Magnetic moments of Eu2MnGa8 (P4/mmm)

The starting structure is that of Gd2CoGa8 (P4/mmm), with Gd replaced by Eu, and Co replaced by Mn.

Method
VASP relaxed the atoms and the lattice in PBE+U, with PBE PAW potentials (Mn_pv, Ga_d, Eu), a 520 eV cutoff, Gaussian smearing of 0.1 eV, U = 6 eV on Eu f and 6×6×3 k-points along the computed cell's own vectors. The spins are collinear and spin–orbit coupling is left out, so no moment has an orbital part. An atom's moment is the part within a sphere round it, so the atoms' moments needn't add up to the cell's. In a test, such moments on V to Ni lay typically 0.2 to 0.4 μB from measured ordered moments. In a test, a search of spin orders like the one below ended with antiparallel spins for three in four known antiferromagnets, and with parallel ones for seven in eight ferromagnets.

Computing times, on virtual CPUs of a shared server
Method | k-points | Work | Runs | Total CPU time
PBE+U (VASP) | 6×6×3 | 1 cell of 11 atoms, relaxed | 7 | 33 h
A total includes any relaxation, mostly from another method's geometry, and further runs for band edges, spin states, other properties or references, whose cells and meshes can differ.

The PBE+U formation energy is against the pure elements, each relaxed by the same method, and has no fitted corrections. In a test on known compounds, such values lay typically 0.05 eV per atom from measured enthalpies, and over 0.18 in one case of ten. It doesn't show whether the crystal is stable against other compounds.

Results
Property | Method and value
Net spin moment of the 11-atom cell | PBE+U gives 11.39 μB
Formation energy | PBE+U gives −0.256 eV/atom
Volume | PBE+U gives 20.36 Å³ per atom

In PBE+U the state given has antiparallel spins that don't cancel, and no gap or one of under 0.1 eV. Its spins started with sizes of 4 μB on Mn and 7 μB on Eu. The crystal was first relaxed from a start with the spin of Eu opposed to those of the 3d metals, and two other patterns of signs were then tried at that geometry. The first state is the one given. The nearest other had antiparallel spins that cancel, and lay within 1 meV per atom of Eu or Mn of it, above or below. So small a difference leaves the true order open. The relaxation kept the symmetry of the atoms and their starting spins. Any distortions of under 0.02 Å were then averaged out.

Structure
The crystal is tetragonal, P4/mmm (No. 123), with a = 4.426 Å, c = 11.435 Å. These and the sites are of the conventional cell, and the computed one has 11 atoms.

Element | Site | Position | Spin moment in PBE+U (μB)
Mn | 1a | 0, 0, 0 | −2.79
Ga | 4i | 0, 1/2, 0.1169 | 0.03
Ga | 2e | 0, 1/2, 1/2 | 0.00
Ga | 2h | 1/2, 1/2, 0.3155 | 0.00
Eu | 2g | 0, 0, 0.3052 | 6.67